Relaxed structures: KZnF3

Biaxial strain was applied to KZnF3 in the (110) plane. Positive strain is tensile. The atoms and the rest of the lattice relaxed, so that the only stress is the imposed one.

KZnF3 (Pm-3m), -1.2% biaxial strain in the (110) plane, relaxed in PBEsol (VASP):
{"group": "Cmmm", "cell": {"a": 5.67, "b": 5.802, "c": 4.01}, "sites": [["F", "2b", 0, 0.5, 0], ["F", "4f", 0.25, 0.25, 0.5], ["K", "2a", 0, 0, 0], ["Zn", "2c", 0, 0.5, 0.5]]}

KZnF3 (Pm-3m), -1.2% biaxial strain in the (110) plane, relaxed in WC (GPAW):
{"group": "Cmmm", "cell": {"a": 5.66, "b": 5.791, "c": 4.002}, "sites": [["F", "2b", 0, 0.5, 0], ["F", "4f", 0.25, 0.25, 0.5], ["K", "2a", 0, 0, 0], ["Zn", "2c", 0, 0.5, 0.5]]}

KZnF3 (Pm-3m), +1.2% biaxial strain in the (110) plane, relaxed in PBEsol (VASP):
{"group": "Cmmm", "cell": {"a": 5.679, "b": 5.808, "c": 4.107}, "sites": [["F", "2b", 0, 0.5, 0], ["F", "4f", 0.25, 0.25, 0.5], ["K", "2a", 0, 0, 0], ["Zn", "2c", 0, 0.5, 0.5]]}

KZnF3 (Pm-3m), +1.2% biaxial strain in the (110) plane, relaxed in WC (GPAW):
{"group": "Cmmm", "cell": {"a": 5.669, "b": 5.797, "c": 4.099}, "sites": [["F", "2b", 0, 0.5, 0], ["F", "4f", 0.25, 0.25, 0.5], ["K", "2a", 0, 0, 0], ["Zn", "2c", 0, 0.5, 0.5]]}

KZnF3 (Pm-3m), +2.4% biaxial strain in the (110) plane, relaxed in PBEsol (VASP):
{"group": "Cmmm", "cell": {"a": 5.622, "b": 5.877, "c": 4.156}, "sites": [["F", "2b", 0, 0.5, 0], ["F", "4f", 0.25, 0.25, 0.5], ["K", "2a", 0, 0, 0], ["Zn", "2c", 0, 0.5, 0.5]]}

KZnF3 (Pm-3m), +2.4% biaxial strain in the (110) plane, relaxed in WC (GPAW):
{"group": "Cmmm", "cell": {"a": 5.613, "b": 5.866, "c": 4.148}, "sites": [["F", "2b", 0, 0.5, 0], ["F", "4f", 0.25, 0.25, 0.5], ["K", "2a", 0, 0, 0], ["Zn", "2c", 0, 0.5, 0.5]]}

KZnF3 (Pm-3m), +2.4% biaxial strain in the (110) plane, other dimensions held, relaxed in PBEsol (VASP):
{"group": "Cmmm", "cell": {"a": 5.739, "b": 5.877, "c": 4.156}, "sites": [["F", "2b", 0, 0.5, 0], ["F", "4f", 0.25, 0.25, 0.5], ["K", "2a", 0, 0, 0], ["Zn", "2c", 0, 0.5, 0.5]]}

KZnF3 (Pm-3m), +2.4% biaxial strain in the (110) plane, other dimensions held, relaxed in WC (GPAW):
{"group": "Cmmm", "cell": {"a": 5.729, "b": 5.866, "c": 4.148}, "sites": [["F", "2b", 0, 0.5, 0], ["F", "4f", 0.25, 0.25, 0.5], ["K", "2a", 0, 0, 0], ["Zn", "2c", 0, 0.5, 0.5]]}
